Computed properties of LiSmS2 (Fd-3m)

This crystal was derived from KSmS2 (R-3m) by replacing K by Li, then rearranging the Li and Sm atoms into a pattern of space group Fd-3m.

How was it computed?
We optimised the atoms and lattice with plane-wave PBEsol in our DFT code, keeping the symmetry. For comparison we relaxed it with the machine-learned potential MACE-MPA-0.

Computing times, on virtual CPUs of a shared AMD EPYC server
Method | k-points | One run
PBEsol (our DFT code) | 5×5×5 | 92 s on 1 CPU
v2-sregTM (VASP) | 5×5×5 | not given
HSE06 (our DFT code) | 5×5×5 | 2.6 min on 16 CPUs
MACE-MPA-0 | n/a | under 1 s on 1 CPU
One run is the wall time to compute the 16-atom cell from scratch, at fixed geometry with those k-points, plus any analysis of its bands, orbitals and charges, which differs between methods.

The formation energy's elemental references include the S8 molecule. PBEsol: Without U the 4f levels lie too near the Fermi level. Bulk LiSmS2 (Fd-3m order) was computed with parallel spins. At its relaxed geometry under PBEsol, the lower of two antiparallel starts ends about 40 meV per magnetic atom higher, and no other order was tried.

What does the calculation predict?
Formation energy (eV/atom): PBEsol gives −1.692, MACE-MPA-0 gives −1.805
Spin moment per atom (μB): PBEsol gives 1.25
Volume per atom (Å³): PBEsol gives 20.67, MACE-MPA-0 gives 21.85
Bulk modulus (GPa): MACE-MPA-0 gives 42

It has no band gap in PBEsol, and the states at the Fermi level are mainly Sm f.

What has been measured?
A sample of this composition has been made, with a cell that fits Fm-3m (Ballestracci, 1965).

What is known of its stability?
At 0 K, MACE-MPA-0 finds no imaginary vibration at the zone centre. In PBEsol another ordering, of space group R-3m, lies 14 meV/atom lower.

Where are the atoms?
The crystal is cubic (Fd-3m). Its primitive cell in POSCAR format:
LiSmS2
1.0
-3.576 2.3023 -6.4928
4.178 2.1864 -6.1651
0.2008 -4.4767 -6.3374
S Li Sm
8 4 4
Direct
0.749 0.749 0.7461
0.749 0.2461 0.249
0.2461 0.749 0.249
0.2475 0.2475 0.7475
0.749 0.749 0.249
0.7505 0.2475 0.7475
0.2475 0.7505 0.7475
0.2475 0.2475 0.2505
0.9983 0.9983 0.9983
0.9983 0.4983 0.4983
0.4983 0.9983 0.4983
0.9983 0.9983 0.4983
0.4983 0.4983 0.9983
0.4983 0.9983 0.9983
0.4983 0.4983 0.4983
0.9983 0.4983 0.9983